Relaxed structures from a DFT study of interstitial Ru in LiNbO3 (R3c)

They can include metastable forms and reference structures, such as a clean host or a free molecule. Learned potentials proposed many of the starting structures, and made any amorphous part.

A periodic cell (Li16Nb16O48Ru, charge +2), relaxed in r2SCAN:
81
Lattice="-5.1376 -8.8986 0 -10.2753 0 0 -5.1376 -2.9662 -9.2559" pbc="T T T"
Li -5.089 -2.89 -8.831
Nb -12.793 -10.374 -8.593
Nb -10.254 -5.978 -8.638
Nb -15.297 -5.881 -8.626
Nb -17.924 -10.376 -8.455
O -12.103 -8.828 -7.757
O -14.458 -10.603 -7.718
O -14.36 -7.262 -7.737
O -9.222 -7.276 -7.698
O -11.912 -6.11 -7.738
O -6.761 -6.122 -7.741
O -9.545 -4.401 -7.729
O -11.845 -2.903 -7.658
O -9.325 -10.531 -7.574
O -17.194 -8.87 -7.619
O -14.723 -4.368 -7.636
O -6.652 -2.808 -7.643
Li -15.287 -8.902 -7.163
Li -10.238 -8.854 -7.003
Li -12.837 -4.475 -6.974
Li -7.624 -4.444 -7.029
Nb -12.778 -7.395 -6.305
Nb -7.645 -7.324 -6.32
Nb -10.192 -3.082 -6.318
Nb -5.13 -2.952 -6.166
O -13.789 -8.806 -5.485
O -16.072 -10.375 -5.439
O -8.633 -8.732 -5.381
O -11.104 -7.595 -5.432
O -16.245 -7.516 -5.375
O -13.463 -5.876 -5.413
O -8.332 -5.854 -5.371
O -8.57 -3.158 -5.36
O -10.959 -10.323 -5.301
O -11.199 -4.375 -5.348
O -6.102 -4.332 -5.322
O -13.701 -3.153 -5.324
Li -17.953 -10.382 -4.69
Li -12.84 -10.382 -4.686
Li -10.194 -5.962 -4.669
Li -15.328 -5.894 -4.687
Nb -15.419 -8.965 -4.234
Nb -10.14 -8.859 -4.024
Nb -12.783 -4.424 -3.974
Nb -7.664 -4.446 -3.905
O -6.694 -9.084 -3.077
O -11.901 -8.952 -3.083
O -14.654 -7.462 -3.062
O -9.559 -7.32 -3.096
O -4.194 -4.679 -3.108
O -9.37 -4.649 -3.065
O -12.091 -2.929 -3.056
O -9.251 -1.266 -3.082
O -4.087 -1.342 -3.085
O -11.913 -5.898 -3.022
O -6.679 -5.796 -3.009
O -7.024 -2.876 -3.043
Li -7.67 -7.412 -2.363
Li -5.109 -2.989 -2.369
Li -10.175 -2.942 -2.37
Ru -12.858 -7.451 -2
Li -15.461 -8.957 -1.683
Nb -5.027 -5.972 -1.691
Nb -2.549 -1.484 -1.658
Nb -7.64 -1.371 -1.705
Nb -10.237 -5.919 -1.641
O -8.319 -8.822 -0.784
O -5.987 -7.364 -0.77
O -8.575 -6.125 -0.763
O -10.913 -4.399 -0.764
O -5.721 -4.407 -0.779
O -8.681 -2.766 -0.782
O -3.52 -2.836 -0.773
O -11.119 -1.572 -0.764
O -6.017 -1.626 -0.762
O -13.727 -8.828 -0.679
O -11.192 -7.388 -0.712
O -13.614 -6.026 -0.668
Li -7.666 -4.428 -0.105
Li -12.75 -4.367 -0.017
Li -5.033 -0.037 -0.027

A periodic cell (Li16Nb16O48Ru, charge +2), relaxed in r2SCAN:
81
Lattice="-5.1376 -8.8986 0 -10.2753 0 0 -5.1376 -2.9662 -9.2559" pbc="T T T"
Li -10.27 -11.797 -9.232
Li -17.931 -7.446 -9.231
Li -12.838 -7.414 -9.219
Li -10.328 -2.989 -9.23
Nb -17.97 -10.372 -8.79
Nb -12.904 -10.305 -8.507
Nb -10.311 -6.012 -8.5
Nb -15.298 -5.917 -8.518
O -9.306 -10.609 -7.678
O -17.365 -8.9 -7.673
O -11.863 -2.761 -7.67
O -14.539 -10.492 -7.556
O -12.168 -8.821 -7.604
O -14.402 -7.3 -7.599
O -6.776 -6.159 -7.628
O -11.965 -6.136 -7.6
O -9.636 -4.405 -7.616
O -6.708 -2.799 -7.622
O -9.341 -7.343 -7.549
O -14.658 -4.425 -7.546
Li -10.295 -8.969 -6.985
Li -15.451 -8.842 -6.965
Li -12.772 -4.441 -6.969
Li -7.701 -4.45 -6.964
Li -17.999 -10.388 -6.367
Nb -7.664 -7.333 -6.29
Nb -10.245 -3.026 -6.275
Nb -5.219 -2.962 -6.284
Nb -12.846 -7.419 -6.134
O -10.918 -10.314 -5.352
O -11.316 -4.294 -5.355
O -16.28 -10.398 -5.289
O -8.555 -8.903 -5.316
O -13.867 -8.775 -5.272
O -16.326 -7.653 -5.341
O -11.174 -7.624 -5.255
O -13.51 -5.861 -5.27
O -8.408 -5.885 -5.336
O -6.134 -4.344 -5.348
O -8.608 -3.135 -5.325
O -13.72 -2.952 -5.297
Li -12.827 -10.345 -4.603
Li -15.396 -5.961 -4.614
Li -10.314 -5.931 -4.609
Ru -2.582 -1.477 -4.088
Nb -15.473 -8.946 -3.902
Nb -10.169 -8.933 -3.915
Nb -12.865 -4.367 -3.907
Nb -7.697 -4.445 -3.929
O -11.901 -9.154 -3.034
O -14.79 -7.375 -3.029
O -9.556 -7.403 -3.024
O -6.712 -5.802 -3.019
O -11.836 -5.742 -3.029
O -9.373 -4.66 -3.029
O -4.241 -4.585 -3.036
O -7.039 -2.93 -3.008
O -9.329 -1.377 -3.025
O -6.872 -8.976 -2.834
O -12.049 -2.908 -2.832
O -4.212 -1.475 -2.818
Li -12.828 -7.424 -2.537
Li -7.741 -7.347 -2.228
Li -10.186 -2.978 -2.244
Li -5.188 -3.04 -2.22
Nb -5.173 -5.962 -1.63
Nb -10.288 -5.886 -1.636
Nb -7.662 -1.474 -1.638
Nb -2.57 -1.484 -1.358
O -13.578 -8.85 -0.785
O -11.252 -7.338 -0.805
O -13.728 -6.074 -0.782
O -6.15 -7.257 -0.668
O -8.608 -6.126 -0.696
O -10.923 -4.405 -0.669
O -5.802 -4.386 -0.701
O -8.713 -2.843 -0.706
O -6.066 -1.699 -0.652
O -8.453 -8.857 -0.547
O -3.513 -2.89 -0.538
O -11.157 -1.599 -0.535

A periodic cell (Li16Nb16O48Ru, charge +1, atomic moments summing to 0.9 μB), relaxed in r2SCAN:
81
Lattice="-5.1376 -8.8986 0 -10.2753 0 0 -5.1376 -2.9662 -9.2559" pbc="T T T"
Li -10.287 -11.764 -9.254
Li -17.928 -7.434 -9.223
Li -12.841 -7.413 -9.24
Li -10.318 -2.999 -9.222
Nb -17.971 -10.368 -8.785
Nb -12.874 -10.318 -8.555
Nb -10.309 -6.035 -8.522
Nb -15.282 -5.911 -8.525
O -9.308 -10.606 -7.672
O -17.352 -8.903 -7.665
O -11.873 -2.765 -7.667
O -14.536 -10.496 -7.574
O -12.187 -8.842 -7.559
O -9.329 -7.358 -7.556
O -14.413 -7.303 -7.601
O -6.773 -6.154 -7.633
O -11.971 -6.131 -7.571
O -9.663 -4.428 -7.584
O -6.698 -2.814 -7.629
O -14.645 -4.431 -7.535
Li -10.298 -8.969 -6.97
Li -15.429 -8.85 -6.952
Li -7.714 -4.448 -6.982
Li -12.752 -4.44 -6.95
Li -17.988 -10.402 -6.359
Nb -7.659 -7.327 -6.297
Nb -10.217 -2.994 -6.311
Nb -5.22 -2.967 -6.283
Nb -12.815 -7.417 -6.167
O -16.297 -10.385 -5.286
O -10.925 -10.319 -5.348
O -8.56 -8.903 -5.328
O -13.884 -8.753 -5.253
O -16.334 -7.638 -5.333
O -13.524 -5.865 -5.253
O -8.417 -5.89 -5.336
O -6.133 -4.351 -5.348
O -11.329 -4.237 -5.313
O -8.589 -3.133 -5.325
O -13.737 -2.949 -5.289
O -11.167 -7.628 -5.246
Li -12.826 -10.329 -4.616
Li -15.404 -5.966 -4.612
Li -10.319 -5.9 -4.627
Ru -2.604 -1.469 -4.08
Nb -12.852 -4.41 -3.955
Nb -15.459 -8.963 -3.925
Nb -10.14 -8.942 -3.92
Nb -7.703 -4.44 -3.932
O -11.901 -9.159 -3.029
O -14.803 -7.397 -2.991
O -9.546 -7.417 -3.011
O -11.83 -5.767 -3.025
O -6.72 -5.802 -3.033
O -9.38 -4.661 -3.031
O -4.261 -4.586 -3.011
O -7.037 -2.939 -2.996
O -9.319 -1.394 -3.024
O -6.871 -8.971 -2.839
O -12.081 -2.905 -2.825
O -4.231 -1.491 -2.809
Li -12.832 -7.435 -2.592
Li -10.2 -2.982 -2.264
Li -7.716 -7.338 -2.229
Li -5.191 -3.049 -2.211
Nb -5.135 -5.924 -1.677
Nb -10.297 -5.892 -1.634
Nb -7.656 -1.46 -1.644
Nb -2.552 -1.494 -1.379
O -13.586 -8.855 -0.772
O -11.247 -7.347 -0.793
O -13.718 -6.068 -0.767
O -6.165 -7.213 -0.652
O -8.616 -6.113 -0.7
O -10.93 -4.406 -0.671
O -5.831 -4.381 -0.681
O -8.711 -2.849 -0.707
O -8.452 -8.865 -0.553
O -6.071 -1.693 -0.649
O -3.509 -2.873 -0.515
O -11.144 -1.595 -0.535

A periodic cell (Li16Nb16O48Ru), relaxed in r2SCAN:
81
Lattice="-5.1376 -8.8986 0 -10.2753 0 0 -5.1376 -2.9662 -9.2559" pbc="T T T"
Nb -15.372 -5.849 -8.717
Li -10.219 -2.923 -8.726
Nb -17.96 -10.399 -8.568
Nb -12.799 -10.367 -8.491
Nb -10.258 -5.922 -8.535
O -14.373 -7.249 -7.765
O -9.333 -10.58 -7.682
O -17.259 -8.864 -7.708
O -9.264 -7.295 -7.705
O -6.754 -6.154 -7.72
O -11.953 -6.065 -7.714
O -14.7 -4.356 -7.694
O -14.48 -10.551 -7.569
O -12.106 -8.809 -7.639
O -9.588 -4.389 -7.609
O -11.821 -2.847 -7.625
O -6.689 -2.848 -7.629
Li -10.218 -8.889 -7.022
Li -15.394 -8.839 -6.995
Li -12.819 -4.453 -6.96
Li -7.678 -4.484 -7.002
Nb -12.945 -7.379 -6.323
Nb -7.696 -7.401 -6.278
Nb -5.085 -3.046 -6.261
Nb -10.293 -2.957 -6.135
O -13.984 -8.734 -5.492
O -11.001 -10.372 -5.429
O -8.765 -8.744 -5.433
O -11.22 -7.483 -5.399
O -8.356 -5.851 -5.377
O -13.551 -5.844 -5.375
O -6.095 -4.366 -5.356
O -16.172 -10.346 -5.304
O -16.343 -7.597 -5.341
O -11.248 -4.367 -5.314
O -13.715 -3.14 -5.334
O -8.6 -3.129 -5.304
Li -12.938 -10.332 -4.85
Li -7.786 -10.319 -4.657
Li -10.239 -5.936 -4.663
Li -15.401 -5.961 -4.593
Nb -10.521 -8.904 -4.16
Nb -15.439 -8.905 -3.918
Nb -12.811 -4.481 -3.901
Nb -7.666 -4.45 -3.937
O -12.398 -9.003 -3.501
O -6.873 -9.068 -3.056
O -9.343 -4.677 -3.051
O -6.968 -2.904 -3.065
O -4.221 -1.506 -3.103
O -14.79 -7.356 -3.034
O -9.515 -7.433 -3.039
O -11.831 -5.864 -3.022
O -6.692 -5.792 -3.015
O -4.218 -4.669 -3.036
O -12.151 -2.951 -3.013
O -9.372 -1.388 -3.042
Li -12.938 -7.39 -2.421
Li -7.628 -7.394 -2.416
Li -5.125 -3.09 -2.316
Li -10.25 -2.967 -2.315
Ru -10.143 -9.038 -1.812
Nb -7.591 -1.33 -1.837
Nb -2.677 -1.49 -1.69
Nb -10.192 -5.962 -1.642
Nb -5.113 -5.924 -1.574
O -13.439 -8.781 -0.811
O -10.901 -4.441 -0.766
O -8.66 -2.716 -0.781
O -11.113 -7.463 -0.718
O -6.075 -7.282 -0.676
O -13.678 -6.111 -0.742
O -8.56 -6.113 -0.706
O -5.817 -4.373 -0.739
O -3.553 -2.868 -0.726
O -11.208 -1.659 -0.74
O -5.916 -1.627 -0.726
O -8.301 -8.827 -0.55
Li -15.393 -8.914 -0.07
Li -7.719 -4.335 -0.059
Li -12.782 -4.431 -0.001

A periodic cell (Li16Nb16O48Ru, charge +2), relaxed in r2SCAN:
81
Lattice="-5.1376 -8.8986 0 -10.2753 0 0 -5.1376 -2.9662 -9.2559" pbc="T T T"
Nb -17.865 -10.347 -8.865
Nb -12.897 -10.361 -8.571
Nb -10.347 -5.896 -8.581
Nb -15.425 -5.906 -8.522
O -14.547 -10.521 -7.661
O -9.332 -10.492 -7.68
O -17.391 -8.884 -7.683
O -9.427 -7.367 -7.657
O -14.417 -7.304 -7.67
O -6.844 -6.169 -7.665
O -12.004 -6.122 -7.697
O -9.633 -4.38 -7.675
O -11.911 -2.76 -7.675
O -6.716 -2.809 -7.707
O -12.071 -8.879 -7.62
O -14.765 -4.392 -7.613
Li -15.469 -8.869 -6.968
Li -12.855 -4.422 -6.984
Li -7.69 -4.427 -6.98
Ru -10.261 -8.961 -6.599
Li -17.928 -10.404 -6.302
Nb -7.784 -7.412 -6.279
Nb -10.299 -2.964 -6.256
Nb -5.143 -2.825 -6.322
Nb -12.911 -7.39 -6.247
O -16.21 -10.334 -5.369
O -13.876 -8.755 -5.367
O -16.383 -7.615 -5.37
O -13.543 -5.863 -5.36
O -8.439 -5.902 -5.37
O -11.329 -4.3 -5.388
O -6.183 -4.264 -5.391
O -8.651 -3.124 -5.353
O -13.762 -3.006 -5.36
O -11.131 -10.294 -5.265
O -8.598 -8.981 -5.304
O -11.153 -7.532 -5.336
Li -5.171 -5.903 -4.672
Li -12.967 -10.349 -4.606
Li -10.293 -5.865 -4.643
Li -2.631 -1.492 -4.188
Nb -7.628 -4.404 -4.013
Nb -15.488 -8.868 -3.943
Nb -12.87 -4.414 -3.932
Nb -10.299 -8.877 -3.821
O -14.786 -7.341 -3.081
O -11.86 -5.76 -3.06
O -6.736 -5.794 -3.069
O -9.389 -4.611 -3.081
O -4.282 -4.607 -3.099
O -9.306 -1.332 -3.074
O -6.839 -9.1 -2.984
O -11.974 -9.017 -2.97
O -9.558 -7.343 -3.032
O -12.212 -2.889 -2.991
O -7.068 -2.884 -3.032
O -4.195 -1.355 -2.932
Li -12.894 -7.336 -2.516
Li -10.294 -2.923 -2.368
Li -7.693 -7.415 -2.325
Li -5.174 -2.974 -2.315
Nb -10.195 -5.789 -1.701
Nb -5.197 -5.907 -1.645
Nb -7.774 -1.481 -1.634
Nb -2.592 -1.491 -1.514
O -11.22 -7.282 -0.802
O -13.74 -6.075 -0.817
O -5.851 -4.357 -0.772
O -13.617 -8.839 -0.728
O -8.412 -8.824 -0.682
O -6.156 -7.263 -0.748
O -8.595 -6.059 -0.701
O -10.965 -4.383 -0.721
O -3.573 -2.864 -0.653
O -8.754 -2.824 -0.724
O -11.195 -1.653 -0.656
O -6.101 -1.656 -0.702
Li -5.196 -8.851 -0.032
Li -12.832 -4.445 -0.042
Li -7.717 -4.384 -0.042
Li -5.136 -0.005 -0.016

A periodic cell (Li16Nb16O48Ru, charge +4, atomic moments summing to 1.9 μB), relaxed in r2SCAN:
81
Lattice="-5.1376 -8.8986 0 -10.2753 0 0 -5.1376 -2.9662 -9.2559" pbc="T T T"
Li -17.975 -7.427 -9.251
Nb -18.041 -10.338 -8.551
Nb -12.898 -10.33 -8.559
Nb -10.338 -6.023 -8.591
Nb -15.42 -5.908 -8.43
O -9.438 -10.56 -7.683
O -17.355 -8.825 -7.654
O -9.562 -4.417 -7.711
O -11.888 -2.85 -7.723
O -14.572 -10.491 -7.638
O -12.192 -8.812 -7.649
O -14.447 -7.302 -7.592
O -9.336 -7.29 -7.621
O -11.972 -6.099 -7.623
O -6.843 -6.103 -7.595
O -14.746 -4.385 -7.562
O -6.773 -2.801 -7.647
Li -15.493 -8.872 -6.982
Li -10.298 -8.919 -6.989
Li -12.873 -4.413 -6.982
Li -7.702 -4.452 -6.916
Nb -10.266 -3.095 -6.512
Nb -12.864 -7.42 -6.271
Nb -5.262 -2.904 -6.263
Nb -7.722 -7.368 -6.233
O -16.258 -10.392 -5.282
O -11.003 -10.277 -5.345
O -8.659 -8.851 -5.321
O -13.862 -8.787 -5.322
O -16.337 -7.623 -5.332
O -11.172 -7.573 -5.343
O -13.554 -5.858 -5.349
O -8.438 -5.887 -5.311
O -6.219 -4.274 -5.346
O -11.309 -4.233 -5.344
O -8.751 -3.129 -5.314
O -13.771 -3.017 -5.336
Li -5.245 -5.887 -4.653
Li -10.298 -5.87 -4.634
Li -7.732 -1.535 -4.645
Ru -2.56 -1.492 -4.412
Nb -12.929 -4.557 -3.958
Li -10.289 -2.987 -3.952
Nb -15.317 -8.822 -3.933
Nb -10.398 -8.78 -3.935
Nb -7.734 -4.432 -3.898
O -6.857 -9.087 -3.082
O -12.121 -2.875 -3.078
O -4.096 -1.365 -3.13
O -11.98 -9.064 -3.007
O -14.733 -7.335 -3
O -9.634 -7.326 -3.024
O -11.896 -5.781 -3.021
O -6.744 -5.793 -3.032
O -4.292 -4.588 -3.04
O -9.47 -4.52 -3.036
O -7.084 -2.879 -3.03
O -9.397 -1.418 -3.027
Li -7.749 -7.389 -2.357
Li -5.191 -2.938 -2.376
Li -12.852 -7.4 -2.201
Li -10.274 -2.928 -1.86
Nb -10.311 -5.874 -1.579
Nb -5.186 -5.927 -1.594
Nb -7.746 -1.485 -1.565
Nb -2.581 -1.465 -1.466
O -13.561 -8.82 -0.747
O -8.453 -8.825 -0.702
O -6.186 -7.278 -0.727
O -11.325 -7.232 -0.738
O -13.794 -6.087 -0.71
O -8.632 -6.088 -0.715
O -5.879 -4.37 -0.709
O -10.971 -4.345 -0.666
O -3.57 -2.862 -0.716
O -6.062 -1.667 -0.723
O -8.745 -2.815 -0.639
O -11.191 -1.629 -0.624
Li -10.382 -8.864 -0.193
Li -7.771 -4.434 -0.054
Li -5.145 -8.842 -0.007

A periodic cell (Li16Nb16O48Ru, charge +1, atomic moments summing to 0.9 μB), relaxed in r2SCAN:
81
Lattice="-5.1376 -8.8986 0 -10.2753 0 0 -5.1376 -2.9662 -9.2559" pbc="T T T"
Nb -17.94 -10.407 -8.863
Nb -12.889 -10.351 -8.567
Nb -10.348 -5.872 -8.6
Nb -15.421 -5.934 -8.549
O -14.54 -10.512 -7.655
O -9.327 -10.462 -7.66
O -17.411 -8.876 -7.661
O -14.412 -7.312 -7.66
O -9.439 -7.34 -7.666
O -12.003 -6.126 -7.705
O -6.846 -6.136 -7.654
O -9.633 -4.369 -7.681
O -11.906 -2.767 -7.669
O -6.718 -2.802 -7.698
O -12.053 -8.879 -7.615
O -14.773 -4.389 -7.606
Li -15.493 -8.861 -6.985
Li -12.864 -4.43 -6.987
Li -7.688 -4.441 -6.98
Ru -10.247 -8.924 -6.583
Li -17.931 -10.375 -6.307
Nb -7.771 -7.435 -6.34
Nb -10.301 -2.958 -6.256
Nb -5.14 -2.887 -6.314
Nb -12.899 -7.391 -6.249
O -16.214 -10.336 -5.367
O -13.859 -8.759 -5.362
O -16.37 -7.62 -5.369
O -13.541 -5.862 -5.363
O -8.438 -5.889 -5.361
O -11.318 -4.305 -5.381
O -6.154 -4.242 -5.351
O -8.646 -3.125 -5.371
O -13.735 -3.01 -5.364
O -11.099 -10.298 -5.274
O -8.607 -8.966 -5.271
O -11.151 -7.504 -5.322
Li -5.171 -5.908 -4.681
Li -12.954 -10.373 -4.627
Li -10.288 -5.867 -4.638
Li -2.63 -1.497 -4.189
Nb -15.492 -8.851 -3.957
Nb -7.696 -4.488 -4.035
Nb -12.865 -4.415 -3.933
Nb -10.287 -8.882 -3.843
O -14.777 -7.34 -3.076
O -11.864 -5.762 -3.054
O -6.731 -5.811 -3.066
O -4.278 -4.607 -3.099
O -9.318 -1.333 -3.088
O -6.838 -9.102 -2.983
O -11.973 -9 -2.986
O -9.561 -7.348 -3.008
O -9.406 -4.582 -3.047
O -12.209 -2.893 -2.984
O -7.096 -2.896 -3.031
O -4.198 -1.363 -2.929
Li -12.894 -7.35 -2.494
Li -5.2 -2.987 -2.359
Li -7.692 -7.421 -2.318
Li -10.296 -2.926 -2.345
Nb -10.204 -5.824 -1.687
Nb -7.747 -1.519 -1.708
Nb -5.195 -5.903 -1.643
Nb -2.598 -1.488 -1.516
O -13.611 -8.835 -0.764
O -13.746 -6.063 -0.816
O -5.859 -4.351 -0.782
O -8.413 -8.82 -0.678
O -6.146 -7.268 -0.745
O -11.222 -7.239 -0.746
O -8.577 -6.053 -0.699
O -10.966 -4.373 -0.702
O -8.758 -2.787 -0.699
O -11.204 -1.643 -0.658
O -6.088 -1.647 -0.716
O -3.565 -2.87 -0.65
Li -7.719 -4.362 -0.056
Li -10.286 -8.872 -0.014
Li -5.192 -8.881 -0.041
Li -12.816 -4.466 -0.031

A periodic cell (Li38Nb38O114Ru, charge +2), relaxed in r2SCAN:
191
Lattice="7.7065 10.3818 4.6279 12.8441 -1.4831 -4.6279 -5.1376 11.8649 -4.6279" pbc="T T T"
Li 7.671 10.363 -8.832
O 8.362 8.952 -7.633
O 6.107 10.506 -7.594
O 8.589 11.666 -7.634
Li 5.122 8.894 -6.924
Li 10.266 8.903 -6.945
Li 7.724 13.346 -6.923
Nb 10.272 5.941 -6.224
Nb 2.554 10.383 -6.207
Nb 10.265 14.836 -6.228
Nb 7.702 10.379 -6.149
O 12.132 2.974 -5.353
O 9.267 4.575 -5.366
O 6.805 5.744 -5.359
O 11.946 5.735 -5.355
O 4.446 7.472 -5.354
O 11.85 9.011 -5.357
O 12.162 11.918 -5.352
O 9.274 13.478 -5.355
O 11.951 14.644 -5.356
O 9.605 16.382 -5.353
O 11.868 17.967 -5.366
O 9.591 7.472 -5.344
O 1.556 9.02 -5.345
O 6.715 9.002 -5.316
O -0.904 10.223 -5.341
O 4.229 10.195 -5.34
O 9.395 10.21 -5.327
O 1.869 11.925 -5.338
O 7.012 11.926 -5.318
O 4.14 13.487 -5.348
O 6.817 14.674 -5.34
Li 10.281 3.023 -4.593
Li 2.556 7.417 -4.616
Li 7.699 7.4 -4.624
Li 12.828 7.402 -4.619
Li -0.013 11.878 -4.604
Li 5.124 11.867 -4.616
Li 10.274 11.874 -4.642
Li 7.723 16.332 -4.607
Li 12.827 16.343 -4.634
Nb 7.7 4.439 -3.919
Nb 12.847 4.451 -3.911
Nb -0.006 8.894 -3.904
Nb 5.118 8.887 -3.903
Nb 10.285 8.895 -3.905
Nb -2.596 13.349 -3.925
Nb 2.551 13.362 -3.918
Nb 7.703 13.375 -3.905
Nb 12.879 13.363 -3.945
Nb 10.283 17.818 -3.918
Nb 15.408 17.798 -3.92
Nb 10.259 0.007 -3.844
O 5.808 10.439 -3.054
O 3.56 11.991 -3.052
O 8.713 12.001 -3.051
O 16.295 13.17 -3.067
O -1.911 14.881 -3.052
O 11.281 16.446 -3.057
O 8.593 -0.136 -2.989
O 5.818 1.548 -3.041
O 10.984 1.541 -3.01
O 3.553 3.082 -3.046
O 8.705 3.091 -3.044
O 13.837 3.083 -3.043
O 6.025 4.26 -3.045
O 11.166 4.267 -3.048
O 3.234 5.976 -3.031
O 8.385 5.992 -3.043
O 13.531 5.986 -3.038
O 0.976 7.528 -3.032
O 6.115 7.521 -3.04
O 11.281 7.528 -3.038
O -1.693 8.719 -3.043
O 3.439 8.704 -3.032
O 8.601 8.719 -3.043
O 13.746 8.73 -3.035
O 0.677 10.437 -3.031
O 10.98 10.437 -3.045
O 16.193 10.403 -3.038
O -1.589 11.99 -3.048
O 13.865 11.978 -3.049
O 0.884 13.171 -3.035
O 6.025 13.188 -3.047
O 11.182 13.176 -3.046
O 3.236 14.903 -3.04
O 8.394 14.908 -3.027
O 13.534 14.879 -3.035
O 0.98 16.44 -3.041
O 16.396 16.446 -3.05
O 6.121 16.45 -3.031
O 3.449 17.63 -3.045
O 8.608 17.625 -3.036
O 13.73 17.622 -3.049
O 10.954 19.359 -3.036
Li 7.7 10.407 -2.503
Li 7.692 1.507 -2.28
Li -0.006 5.924 -2.302
Li 5.13 5.917 -2.302
Li 10.283 5.929 -2.311
Li 15.426 5.947 -2.295
Li 2.563 10.38 -2.325
Li 12.851 10.374 -2.301
Li -0.019 14.827 -2.321
Li 5.125 14.837 -2.323
Li 15.42 14.844 -2.292
Li 10.276 14.869 -2.318
Li 7.705 19.282 -2.311
Nb -0.035 2.967 -1.655
Nb 17.977 7.456 -1.655
Nb 10.335 11.921 -1.663
Nb 5.119 2.96 -1.598
Nb 10.282 2.971 -1.593
Nb 2.558 7.393 -1.607
Nb 7.708 7.379 -1.628
Nb 12.844 7.416 -1.599
Nb -0.017 11.861 -1.606
Nb 5.101 11.88 -1.63
Nb 15.406 11.867 -1.635
Nb 2.544 16.347 -1.628
Nb 7.705 16.333 -1.599
Nb 12.838 16.32 -1.604
Nb 5.155 20.749 -1.613
O 6.976 8.944 -0.757
O 9.335 10.479 -0.787
O 6.825 11.721 -0.791
O 4.437 13.418 -0.753
O 1.793 0.032 -0.737
O 4.112 1.595 -0.739
O 1.631 2.766 -0.746
O 6.801 2.784 -0.726
O 4.446 4.505 -0.724
O 9.589 4.526 -0.729
O 1.553 6.032 -0.74
O 6.711 6.049 -0.726
O 11.848 6.064 -0.714
O 4.232 7.228 -0.726
O 14.524 7.237 -0.731
O 9.371 7.253 -0.728
O 1.882 8.946 -0.715
O 12.18 8.967 -0.728
O 17.182 8.977 -0.677
O 19.662 10.322 -0.689
O 4.146 10.505 -0.746
O 14.448 10.516 -0.729
O 1.675 11.691 -0.715
O 11.967 11.696 -0.736
O 17.149 11.767 -0.709
O 9.586 13.389 -0.726
O 14.741 13.384 -0.729
O 1.576 14.966 -0.73
O 6.705 14.965 -0.719
O 11.835 14.952 -0.73
O 9.37 16.135 -0.712
O 4.224 16.154 -0.726
O 1.868 17.891 -0.747
O 7.01 17.874 -0.732
O 4.126 19.412 -0.739
O 1.685 20.709 -0.737
Li 2.548 4.431 0.003
Li 7.697 4.445 0.003
Li 5.111 8.908 -0.03
Li 10.323 8.878 -0.005
Li 15.349 8.894 0.039
Li 2.573 13.373 -0.036
Li 7.702 13.364 -0.036
Li 12.849 13.357 0.027
Li 5.131 17.825 0.01
Nb 7.782 10.383 0.442
Nb 5.121 5.944 0.71
Nb 10.267 5.925 0.701
Nb 2.54 10.365 0.666
Nb 12.839 10.391 0.719
Nb 10.275 14.822 0.702
Nb 5.106 14.883 0.665
O 3.459 5.76 1.591
O 5.816 7.488 1.593
O 10.929 7.497 1.576
O 3.586 9.036 1.55
O 13.839 9.029 1.585
O 8.649 9.093 1.601
O 11.162 10.214 1.587
O 6.101 10.278 1.586
O 8.336 11.856 1.582
O 6.055 13.413 1.555
O 8.577 14.608 1.582
O 5.821 16.366 1.589
Li 7.71 7.429 2.284
Li 10.258 11.875 2.307
Ru 5.174 11.841 2.633
Li 7.774 10.342 2.96
